Relaxed structures: InAu2BiSb2

Films of InAu2BiSb2 with (11-20) faces were cut to different thicknesses. Each has the bulk's composition, and bare surfaces. The in-plane lattice was held at the bulk's, and all atoms relaxed.

The (11-20) surface of InAu2BiSb2 (R3m), 4.6 Å film, relaxed in PBE (VASP):
12
Lattice="9.1772 -0.0002 0 -2.3461 7.6871 0 0 0 15.3201" pbc="T T F"
In 2.776 5.32 5.885
Sb -1.186 6.22 5.971
Sb 4.774 3.036 6.399
Bi 7.271 1.234 7.219
Au -0.102 4.259 7.443
Au 1.199 6.835 7.618
Au 2.372 2.992 7.702
Au 1.071 0.416 7.877
Bi 6.098 5.077 8.101
Sb 3.601 6.88 8.922
Sb -0.013 2.377 9.349
In 3.949 1.476 9.435

The (11-20) surface of InAu2BiSb2 (R3m), 7.0 Å film, relaxed in PBE (VASP):
18
Lattice="9.1772 -0.0002 0 -2.3461 7.6871 0 0 0 17.6401" pbc="T T F"
Sb -0.434 7.232 6.024
Bi 7.952 1.874 6.097
In 2.471 4.434 6.309
Au -0.464 4.589 6.351
Sb 4.821 2.238 6.569
Au 2.121 7.173 7.012
In 1.702 0.089 8.82
Au 8.076 1.063 8.82
Au 2.899 2.769 8.82
Sb 0.192 3.411 8.82
Bi 5.855 3.997 8.82
Sb 4.062 6.616 8.82
Au 2.121 7.173 10.628
Sb 4.821 2.238 11.071
In 2.471 4.434 11.331
Au -0.464 4.589 11.289
Bi 7.952 1.874 11.543
Sb -0.434 7.232 11.616

The (11-20) surface of InAu2BiSb2 (R3m), 9.3 Å film, relaxed in PBE (VASP):
24
Lattice="9.1772 -0.0002 0 -2.3461 7.6871 0 0 0 19.9602" pbc="T T F"
Sb -1.131 6.963 6.34
Au -0.712 4.319 6.459
In 2.126 4.514 6.536
Bi 7.298 1.545 6.631
Sb 4.335 2.335 6.63
Au 1.481 7.25 7.027
Sb 3.816 6.883 8.466
Sb 0.26 2.622 8.583
Bi 6.708 4.788 8.744
Au 3.914 3.879 8.929
Au -1.783 7.571 8.965
In 3.152 1.14 9.371
In 1.979 4.983 10.589
Au 5.087 0.036 11.031
Au -0.61 3.728 10.995
Bi 7.881 0.945 11.216
Sb -0.913 6.465 11.378
Sb 4.989 3.039 11.494
Au 2.654 3.407 12.933
Bi 6.125 5.389 13.329
Sb 3.161 6.179 13.331
In 3.299 0.67 13.424
Au 0.462 0.475 13.501
Sb 0.042 3.119 13.62
